Crystal record: V3Ru2Ga2 (R-3m)

The starting structure is a calculated one from the Alexandria database (agm005559333).

VASP relaxed the cell in r2SCAN, with PBE PAW potentials (V_sv, Ga_d, Ru_pv), a 500 eV cutoff, Gaussian smearing of 0.1 eV. That geometry also served for LDA (VASP). A copy was also relaxed with PBEsol (GPAW) and the machine-learned potential PET-OMAD-S.

Computing times, on virtual CPUs of a shared Intel Xeon server
Method | k-points | One run
r2SCAN (VASP) | 11×11×11 | not given
PBEsol (GPAW) | 11×11×11 | 2 min on 8 CPUs
LDA (VASP) | 11×11×11 | not given
TM (VASP) | 11×11×11 | not given
PET-OMAD-S | n/a | under 1 s on 1 CPU
One run is the wall time to compute the 7-atom cell from scratch, at fixed geometry with those k-points, plus any analysis of its bands, orbitals and charges, which differs between methods.

The density of states is a broadened average over interpolated bands, and can be 20% or more from the value at the Fermi level itself.

Trigonal, R-3m (No. 166, hexagonal axes), with a = 4.240 Å, c = 18.229 Å
V 3a (0, 0, 0), 6c (0, 0, 0.1518)
Ga 6c (0, 0, 0.4282)
Ru 6c (0, 0, 0.2853)

At 0 K, PBEsol in the program VASP finds no imaginary vibration at the zone centre.

Formation energy (eV/atom): r2SCAN gives −0.430, PBEsol gives −0.352, PET-OMAD-S gives −0.335
Volume per atom (Å³): r2SCAN gives 13.51, PBEsol gives 13.38, PET-OMAD-S gives 13.29
Bulk modulus (GPa): PET-OMAD-S gives 203
Density of states at E_F (states/eV per atom): r2SCAN gives 0.35, PBEsol gives 0.54, LDA gives 0.55
Highest phonon at Γ (cm⁻¹): PET-OMAD-S gives 298

It has no band gap in r2SCAN, and the states at the Fermi level are mainly V d.